Relaxed structures: SiO2

A uniaxial stress strained SiO2 along [1-100]. Positive strain is tensile. The atoms and the rest of the lattice relaxed, so that the only stress is the imposed one.

SiO2 (P6422), -1.5% uniaxial strain along [1-100], relaxed in PBEsol (VASP):
{"group": "C222", "cell": {"a": 5.096, "b": 8.677, "c": 5.61}, "sites": [["O", "4h", 0, 0.2078, 0.5], ["O", "8l", 0.1888, 0.3969, 0.8327], ["Si", "2b", 0, 0.5, 0], ["Si", "4k", 0.25, 0.25, 0.6651]]}

SiO2 (P6422), -0.75% uniaxial strain along [1-100], relaxed in PBEsol (VASP):
{"group": "C222", "cell": {"a": 5.091, "b": 8.743, "c": 5.588}, "sites": [["O", "4h", 0, 0.2079, 0.5], ["O", "8l", 0.1884, 0.3964, 0.833], ["Si", "2b", 0, 0.5, 0], ["Si", "4k", 0.25, 0.25, 0.6659]]}

SiO2 (P6422), +0.75% uniaxial strain along [1-100], relaxed in PBEsol (VASP):
{"group": "C222", "cell": {"a": 5.081, "b": 8.876, "c": 5.545}, "sites": [["O", "4h", 0, 0.2081, 0.5], ["O", "8l", 0.1877, 0.3956, 0.8337], ["Si", "2b", 0, 0.5, 0], ["Si", "4k", 0.25, 0.25, 0.6675]]}

SiO2 (P6422), +1.5% uniaxial strain along [1-100], relaxed in PBEsol (VASP):
{"group": "C222", "cell": {"a": 5.076, "b": 8.942, "c": 5.522}, "sites": [["O", "4h", 0, 0.2083, 0.5], ["O", "8l", 0.1874, 0.3952, 0.834], ["Si", "2b", 0, 0.5, 0], ["Si", "4k", 0.25, 0.25, 0.6683]]}

SiO2 (P6422), +1.5% uniaxial strain along [1-100], other dimensions held, relaxed in PBEsol (VASP):
{"group": "C222", "cell": {"a": 5.086, "b": 8.942, "c": 5.566}, "sites": [["O", "4h", 0, 0.209, 0.5], ["O", "8l", 0.1862, 0.3949, 0.8339], ["Si", "2b", 0, 0.5, 0], ["Si", "4k", 0.25, 0.25, 0.6681]]}
